Relaxed structures: Si2GeC

A uniaxial stress strained Si2GeC along [010]. Positive strain is tensile. Indices refer to the conventional cell of the ordered crystal (Cm). The atoms and the rest of the lattice relaxed, so that the only stress is the imposed one.

Si2GeC (Cm), -1% uniaxial strain along [010], relaxed in PBEsol (GPAW):
{"group": "Cm", "cell": {"a": 12.633, "b": 3.416, "c": 6.151, "beta": 115.37}, "sites": [["C", "2a", 0.2265, 0, 0.5693], ["C", "2a", 0.4576, 0.5, 0.6198], ["Ge", "2a", 0.2094, 0.5, 0.0512], ["Ge", "2a", 0.4803, 0, 0.1469], ["Si", "2a", 0.0106, 0.5, 0.7937], ["Si", "2a", 0.0507, 0, 0.429], ["Si", "2a", 0.2811, 0, 0.909], ["Si", "2a", 0.2839, 0.5, 0.4812]]}

Si2GeC (Cm), +1% uniaxial strain along [010], relaxed in PBEsol (GPAW):
{"group": "Cm", "cell": {"a": 12.549, "b": 3.485, "c": 6.096, "beta": 114.99}, "sites": [["C", "2a", 0.2271, 0, 0.5692], ["C", "2a", 0.4583, 0.5, 0.6206], ["Ge", "2a", 0.2093, 0.5, 0.0503], ["Ge", "2a", 0.4802, 0, 0.1497], ["Si", "2a", 0.0097, 0.5, 0.7919], ["Si", "2a", 0.051, 0, 0.4257], ["Si", "2a", 0.2797, 0, 0.9104], ["Si", "2a", 0.2847, 0.5, 0.4822]]}

Si2GeC (Cm), +2% uniaxial strain along [010], relaxed in PBEsol (GPAW):
{"group": "Cm", "cell": {"a": 12.486, "b": 3.52, "c": 6.076, "beta": 114.77}, "sites": [["C", "2a", 0.2273, 0, 0.5693], ["C", "2a", 0.4586, 0.5, 0.6209], ["Ge", "2a", 0.2095, 0.5, 0.0506], ["Ge", "2a", 0.4806, 0, 0.151], ["Si", "2a", 0.0092, 0.5, 0.7902], ["Si", "2a", 0.0511, 0, 0.4242], ["Si", "2a", 0.279, 0, 0.9107], ["Si", "2a", 0.2849, 0.5, 0.4831]]}

Si2GeC (Cm), +2% uniaxial strain along [010], other dimensions held, relaxed in PBEsol (GPAW):
{"group": "Cm", "cell": {"a": 12.597, "b": 3.52, "c": 6.121, "beta": 115.18}, "sites": [["C", "2a", 0.2271, 0, 0.5692], ["C", "2a", 0.4587, 0.5, 0.6212], ["Ge", "2a", 0.2098, 0.5, 0.0496], ["Ge", "2a", 0.4801, 0, 0.1503], ["Si", "2a", 0.0096, 0.5, 0.7928], ["Si", "2a", 0.0506, 0, 0.4245], ["Si", "2a", 0.2792, 0, 0.9102], ["Si", "2a", 0.2849, 0.5, 0.4822]]}
